Relaxed structures: Co2Al

One point defect at a time was put into Co2Al: Al vacancy; Co vacancy (next to 8 Co). The perfect cell has 36 atoms. Its lattice was held, and the atoms relaxed.

A neutral Co vacancy (next to 8 Co) in Co2Al (P-3m1), 36-atom cell, spin-polarized, relaxed in PBEsol:
{"group": "P-31m", "cell": {"a": 6.865, "c": 9.756}, "sites": [["Al", "6k", 0, 0.3322, 0.1653], ["Al", "6k", 0, 0.3328, 0.6619], ["Co", "1a", 0, 0, 0], ["Co", "2c", "1/3", "2/3", 0], ["Co", "2d", "1/3", "2/3", 0.5], ["Co", "2e", 0, 0, 0.2503], ["Co", "4h", "1/3", "2/3", 0.2496], ["Co", "6k", 0, 0.3338, 0.4172], ["Co", "6k", 0, 0.3339, 0.918]]}
